Relaxed structures: GeBi4Se7

In GeBi4Se7, one Se atom in 21 (site 1 of 4) was replaced by Br or Te. All runs used one cell of 36 atoms, in which the atoms and the lattice relaxed.

GeBi4Se7 (P-3m1), relaxed in rev-vdW-DF2 (VASP):
{"group": "P-3m1", "cell": {"a": 4.141, "c": 22.546}, "sites": [["Bi", "2d", "1/3", "2/3", 0.1567], ["Bi", "2d", "1/3", "2/3", 0.4136], ["Ge", "1a", 0, 0, 0], ["Se", "1b", 0, 0, 0.5], ["Se", "2c", 0, 0, 0.2273], ["Se", "2d", "1/3", "2/3", 0.6571], ["Se", "2d", "1/3", "2/3", 0.9307]]}

Br substituting for Se (site 1 of 4) in GeBi4Se7 (P-3m1), 1 in 21, relaxed in r2SCAN+rVV10 (VASP):
{"group": "P-31m", "cell": {"a": 7.174, "c": 22.808}, "sites": [["Bi", "6k", 0, 0.3337, 0.1528], ["Bi", "6k", 0, 0.3484, 0.4107], ["Br", "1b", 0, 0, 0.5], ["Ge", "1a", 0, 0, 0], ["Ge", "2c", "1/3", "2/3", 0], ["Se", "2d", "1/3", "2/3", 0.5], ["Se", "2e", 0, 0, 0.2212], ["Se", "4h", "1/3", "2/3", 0.2212], ["Se", "6k", 0, 0.3333, 0.9325], ["Se", "6k", 0, 0.3341, 0.6564]]}

Br substituting for Se (site 1 of 4) in GeBi4Se7 (P-3m1), 1 in 21, relaxed in rev-vdW-DF2 (VASP):
{"group": "P-31m", "cell": {"a": 7.216, "c": 22.521}, "sites": [["Bi", "6k", 0, 0.3338, 0.1552], ["Bi", "6k", 0, 0.3475, 0.4097], ["Br", "1b", 0, 0, 0.5], ["Ge", "1a", 0, 0, 0], ["Ge", "2c", "1/3", "2/3", 0], ["Se", "2d", "1/3", "2/3", 0.5], ["Se", "2e", 0, 0, 0.2253], ["Se", "4h", "1/3", "2/3", 0.2254], ["Se", "6k", 0, 0.3331, 0.6592], ["Se", "6k", 0, 0.3332, 0.9311]]}

Te substituting for Se (site 1 of 4) in GeBi4Se7 (P-3m1), 1 in 21, relaxed in r2SCAN+rVV10 (VASP):
{"group": "P-31m", "cell": {"a": 7.155, "c": 22.898}, "sites": [["Bi", "6k", 0, 0.3334, 0.1533], ["Bi", "6k", 0, 0.3401, 0.4118], ["Ge", "1a", 0, 0, 0], ["Ge", "2c", "1/3", "2/3", 0], ["Se", "2d", "1/3", "2/3", 0.5], ["Se", "2e", 0, 0, 0.2214], ["Se", "4h", "1/3", "2/3", 0.2217], ["Se", "6k", 0, 0.327, 0.6565], ["Se", "6k", 0, 0.3333, 0.9325], ["Te", "1b", 0, 0, 0.5]]}

Te substituting for Se (site 1 of 4) in GeBi4Se7 (P-3m1), 1 in 21, relaxed in rev-vdW-DF2 (VASP):
{"group": "P-31m", "cell": {"a": 7.195, "c": 22.61}, "sites": [["Bi", "6k", 0, 0.3334, 0.1557], ["Bi", "6k", 0, 0.3404, 0.4106], ["Ge", "1a", 0, 0, 0], ["Ge", "2c", "1/3", "2/3", 0], ["Se", "2d", "1/3", "2/3", 0.5], ["Se", "2e", 0, 0, 0.2257], ["Se", "4h", "1/3", "2/3", 0.226], ["Se", "6k", 0, 0.327, 0.6595], ["Se", "6k", 0, 0.3333, 0.9311], ["Te", "1b", 0, 0, 0.5]]}
